Computed properties of Ni2CuIn (Pmmn)

This crystal was built from Ni2CuSn (Pmmn) by replacing Sn by In.

Method
The geometry is from r2SCAN (VASP, 500 eV cutoff) under symmetry constraints. Values from the machine-learned potential PET-OMat-S follow a separate relaxation.

Computing times, on virtual CPUs of a shared Intel Xeon server
Method | k-points | One run
r2SCAN (VASP) | 9×7×9 | 4.3 min on 8 CPUs
mBEEF (VASP) | 9×7×9 | 3.7 min on 12 CPUs
PET-OMat-S | n/a | under 1 s on 1 CPU
One run is the wall time to compute the 8-atom cell from scratch, at fixed geometry with those k-points, plus any analysis of its bands, orbitals and charges, which differs between methods.

The properties listed below are for a state with no moment on Ni. The density of states is a broadened average over interpolated bands, and can be 20% or more from the value at the Fermi level itself.

Structure
Orthorhombic, Pmmn (No. 59, origin choice 1), with a = 4.261 Å, b = 5.424 Å, c = 4.489 Å
Ni 4e (0, 0.253, 0.825)
Cu 2a (0, 0, 0.291)
In 2b (0, 1/2, 0.322)

Properties
Formation energy (eV/atom): r2SCAN gives −0.068, PET-OMat-S gives −0.068
Volume per atom (Å³): r2SCAN gives 12.97, PET-OMat-S gives 13.32
Bulk modulus (GPa): PET-OMat-S gives 139
Density of states at E_F (states/eV per atom): r2SCAN gives 0.45

It has no band gap in r2SCAN, and the states at the Fermi level are mainly Ni d.

Stability
At 0 K, PET-OMat-S finds no imaginary vibration in a supercell of 64 atoms.